Relaxed structures: SnGeSeTe

Films of SnGeSeTe with (010) faces were cut to different thicknesses. Each has the bulk's composition, and bare surfaces. Indices refer to the conventional cell of the ordered crystal (Cm). On the hexagonal axes of the simpler crystal in which Ge and Sn aren't told apart, (010) is of the type {11-20}. The in-plane lattice was held at the bulk's, and all atoms relaxed.

SnGeSeTe (R3m), relaxed in PBEsol:
{"group": "R3m", "cell": {"a": 4.179, "c": 20.919}, "sites": [["Ge", "3a", 0, 0, 0.0262], ["Se", "3a", 0, 0, 0.2762], ["Sn", "3a", 0, 0, 0.5369], ["Te", "3a", 0, 0, 0.7657]]}

The (010) surface of SnGeSeTe (R3m), 4.2 Å film, relaxed in PBEsol:
8
Lattice="7.3779 0.0211 0 -2.3921 6.8315 0 0 0 15.0871" pbc="T T F"
Te 1.109 1.632 6.489
Sn 1.428 6.696 6.646
Se 3.777 5.082 6.703
Ge 6.147 3.291 6.809
Ge 4.951 6.707 8.278
Se 4.973 1.666 8.384
Sn 2.624 3.28 8.441
Te -0.087 5.048 8.598

The (010) surface of SnGeSeTe (R3m), 6.3 Å film, relaxed in PBEsol:
12
Lattice="7.3779 0.0211 0 -2.3921 6.8315 0 0 0 17.1741" pbc="T T F"
Te 0.971 1.628 6.486
Sn 1.631 6.698 6.53
Se 3.677 5.159 6.689
Ge 6.287 3.131 6.762
Se 4.96 1.658 8.587
Sn 2.505 3.372 8.587
Te -0.052 5.118 8.587
Ge 4.833 6.72 8.587
Ge 6.287 3.131 10.413
Se 3.677 5.159 10.485
Sn 1.631 6.698 10.644
Te 0.971 1.628 10.688

The (010) surface of SnGeSeTe (R3m), 8.3 Å film, relaxed in PBEsol:
16
Lattice="7.3779 0.0211 0 -2.3921 6.8315 0 0 0 19.2612" pbc="T T F"
Te 1.053 1.607 6.406
Se 3.767 5.137 6.589
Sn 1.529 6.741 6.628
Ge 6.159 3.18 6.795
Sn 2.604 3.314 8.332
Ge 4.941 6.711 8.26
Se 4.968 1.669 8.521
Te -0.1 5.043 8.511
Te 1.096 1.627 10.75
Se 3.772 5.085 10.74
Sn 1.408 6.73 10.929
Ge 6.137 3.295 11.001
Ge 4.963 6.596 12.467
Sn 2.725 3.325 12.633
Se 4.963 1.721 12.672
Te -0.143 5.023 12.855

The (010) surface of SnGeSeTe (R3m), 10.4 Å film, relaxed in PBEsol:
20
Lattice="7.3779 0.0211 0 -2.3921 6.8315 0 0 0 21.3482" pbc="T T F"
Te 1.008 1.588 6.482
Sn 1.591 6.736 6.583
Ge 6.228 3.133 6.738
Se 3.699 5.158 6.678
Ge 4.888 6.722 8.449
Se 4.981 1.689 8.54
Sn 2.566 3.347 8.509
Te -0.096 5.05 8.525
Te 1.026 1.608 10.674
Ge -1.066 3.213 10.674
Se 3.675 5.117 10.674
Sn 1.559 6.697 10.674
Se 4.981 1.689 12.809
Sn 2.566 3.347 12.839
Te -0.096 5.05 12.823
Ge 4.888 6.722 12.899
Ge 6.228 3.133 14.61
Se 3.699 5.158 14.671
Sn 1.591 6.736 14.765
Te 1.008 1.588 14.866
